Relaxed structures: WNi4

A uniaxial stress strained WNi4 along [110]. Positive strain is tensile. The atoms and the rest of the lattice relaxed, so that the only stress is the imposed one.

WNi4 (I4/m), relaxed in AM05 (VASP):
{"group": "I4/m", "cell": {"a": 5.652, "c": 3.497}, "sites": [["Ni", "8h", 0.0995, 0.6991, 0.5], ["W", "2a", 0, 0, 0]]}

WNi4 (I4/m), -2.4% uniaxial strain along [110], relaxed in r2SCAN (our DFT code):
{"group": "C2/m", "cell": {"a": 7.845, "b": 3.563, "c": 5.58, "beta": 133.69}, "sites": [["Ni", "4i", 0.0992, 0.5, 0.7974], ["Ni", "4i", 0.1994, 0, 0.6004], ["W", "2a", 0, 0, 0]]}

WNi4 (I4/m), -2.4% uniaxial strain along [110], relaxed in PBEsol (our DFT code):
{"group": "C2/m", "cell": {"a": 7.822, "b": 3.557, "c": 5.564, "beta": 133.69}, "sites": [["Ni", "4i", 0.0993, 0.5, 0.7975], ["Ni", "4i", 0.1994, 0, 0.6004], ["W", "2a", 0, 0, 0]]}

WNi4 (I4/m), -2.4% uniaxial strain along [110], relaxed in HSE06 (our DFT code):
{"group": "C2/m", "cell": {"a": 7.844, "b": 3.543, "c": 5.585, "beta": 133.73}, "sites": [["Ni", "4i", 0.0995, 0.5, 0.7992], ["Ni", "4i", 0.2006, 0, 0.6017], ["W", "2a", 0, 0, 0]]}

WNi4 (I4/m), -1.2% uniaxial strain along [110], relaxed in HSE06 (our DFT code):
{"group": "C2/m", "cell": {"a": 7.941, "b": 3.519, "c": 5.636, "beta": 134.4}, "sites": [["Ni", "4i", 0.0994, 0.5, 0.7995], ["Ni", "4i", 0.2005, 0, 0.6014], ["W", "2a", 0, 0, 0]]}

WNi4 (I4/m), +1.2% uniaxial strain along [110], relaxed in HSE06 (our DFT code):
{"group": "C2/m", "cell": {"a": 8.025, "b": 3.475, "c": 5.699, "beta": 134.48}, "sites": [["Ni", "4i", 0.0997, 0.5, 0.8002], ["Ni", "4i", 0.2008, 0, 0.6014], ["W", "2a", 0, 0, 0]]}

WNi4 (I4/m), +2.4% uniaxial strain along [110], relaxed in AM05 (VASP):
{"group": "C2/m", "cell": {"a": 7.973, "b": 3.451, "c": 5.686, "beta": 133.97}, "sites": [["Ni", "4i", 0.0999, 0.5, 0.7988], ["Ni", "4i", 0.1995, 0, 0.5998], ["W", "2a", 0, 0, 0]]}

WNi4 (I4/m), +2.4% uniaxial strain along [110], relaxed in HSE06 (our DFT code):
{"group": "C2/m", "cell": {"a": 8.017, "b": 3.451, "c": 5.722, "beta": 134.02}, "sites": [["Ni", "4i", 0.0999, 0.5, 0.8007], ["Ni", "4i", 0.201, 0, 0.6017], ["W", "2a", 0, 0, 0]]}

WNi4 (I4/m), +2.4% uniaxial strain along [110], other dimensions held, relaxed in HSE06 (our DFT code):
{"group": "C2/m", "cell": {"a": 8.037, "b": 3.497, "c": 5.752, "beta": 134.32}, "sites": [["Ni", "4i", 0.1, 0.5, 0.8016], ["Ni", "4i", 0.2011, 0, 0.6018], ["W", "2a", 0, 0, 0]]}
